Relaxed structures: NiAuIn

A uniaxial stress strained NiAuIn along [010]. Positive strain is tensile. Indices refer to the conventional cell of the ordered crystal (Imma). The atoms and the rest of the lattice relaxed, so that the only stress is the imposed one.

NiAuIn (Imma), relaxed in WC (SIESTA):
{"group": "Imma", "cell": {"a": 5.58, "b": 6.538, "c": 5.967}, "sites": [["Au", "4a", 0, 0, 0], ["In", "4b", 0, 0, 0.5], ["Ni", "4d", 0.25, 0.25, 0.75]]}

NiAuIn (Imma), -0.8% uniaxial strain along [010], relaxed in r2SCAN (VASP):
{"group": "Imma", "cell": {"a": 5.548, "b": 6.592, "c": 6.007}, "sites": [["Au", "4a", 0, 0, 0], ["In", "4b", 0, 0, 0.5], ["Ni", "4d", 0.25, 0.25, 0.75]]}

NiAuIn (Imma), -0.8% uniaxial strain along [010], relaxed in PBEsol (VASP):
{"group": "Imma", "cell": {"a": 5.523, "b": 6.522, "c": 5.97}, "sites": [["Au", "4a", 0, 0, 0], ["In", "4b", 0, 0, 0.5], ["Ni", "4d", 0.25, 0.25, 0.75]]}

NiAuIn (Imma), -0.8% uniaxial strain along [010], relaxed in WC (SIESTA):
{"group": "Imma", "cell": {"a": 5.588, "b": 6.485, "c": 5.993}, "sites": [["Au", "4a", 0, 0, 0], ["In", "4b", 0, 0, 0.5], ["Ni", "4d", 0.25, 0.25, 0.75]]}

NiAuIn (Imma), +0.8% uniaxial strain along [010], relaxed in r2SCAN (VASP):
{"group": "Imma", "cell": {"a": 5.534, "b": 6.698, "c": 5.955}, "sites": [["Au", "4a", 0, 0, 0], ["In", "4b", 0, 0, 0.5], ["Ni", "4d", 0.25, 0.25, 0.75]]}

NiAuIn (Imma), +0.8% uniaxial strain along [010], relaxed in PBEsol (VASP):
{"group": "Imma", "cell": {"a": 5.51, "b": 6.628, "c": 5.917}, "sites": [["Au", "4a", 0, 0, 0], ["In", "4b", 0, 0, 0.5], ["Ni", "4d", 0.25, 0.25, 0.75]]}

NiAuIn (Imma), +0.8% uniaxial strain along [010], relaxed in WC (SIESTA):
{"group": "Imma", "cell": {"a": 5.571, "b": 6.59, "c": 5.942}, "sites": [["Au", "4a", 0, 0, 0], ["In", "4b", 0, 0, 0.5], ["Ni", "4d", 0.25, 0.25, 0.75]]}

NiAuIn (Imma), +1.6% uniaxial strain along [010], relaxed in r2SCAN (VASP):
{"group": "Imma", "cell": {"a": 5.528, "b": 6.751, "c": 5.93}, "sites": [["Au", "4a", 0, 0, 0], ["In", "4b", 0, 0, 0.5], ["Ni", "4d", 0.25, 0.25, 0.75]]}

NiAuIn (Imma), +1.6% uniaxial strain along [010], relaxed in PBEsol (VASP):
{"group": "Imma", "cell": {"a": 5.503, "b": 6.68, "c": 5.891}, "sites": [["Au", "4a", 0, 0, 0], ["In", "4b", 0, 0, 0.5], ["Ni", "4d", 0.25, 0.25, 0.75]]}

NiAuIn (Imma), +1.6% uniaxial strain along [010], relaxed in WC (SIESTA):
{"group": "Imma", "cell": {"a": 5.563, "b": 6.642, "c": 5.92}, "sites": [["Au", "4a", 0, 0, 0], ["In", "4b", 0, 0, 0.5], ["Ni", "4d", 0.25, 0.25, 0.75]]}

NiAuIn (Imma), +1.6% uniaxial strain along [010], other dimensions held, relaxed in r2SCAN (VASP):
{"group": "Imma", "cell": {"a": 5.541, "b": 6.751, "c": 5.98}, "sites": [["Au", "4a", 0, 0, 0], ["In", "4b", 0, 0, 0.5], ["Ni", "4d", 0.25, 0.25, 0.75]]}

NiAuIn (Imma), +1.6% uniaxial strain along [010], other dimensions held, relaxed in PBEsol (VASP):
{"group": "Imma", "cell": {"a": 5.517, "b": 6.68, "c": 5.943}, "sites": [["Au", "4a", 0, 0, 0], ["In", "4b", 0, 0, 0.5], ["Ni", "4d", 0.25, 0.25, 0.75]]}

NiAuIn (Imma), +1.6% uniaxial strain along [010], other dimensions held, relaxed in WC (SIESTA):
{"group": "Imma", "cell": {"a": 5.58, "b": 6.642, "c": 5.967}, "sites": [["Au", "4a", 0, 0, 0], ["In", "4b", 0, 0, 0.5], ["Ni", "4d", 0.25, 0.25, 0.75]]}
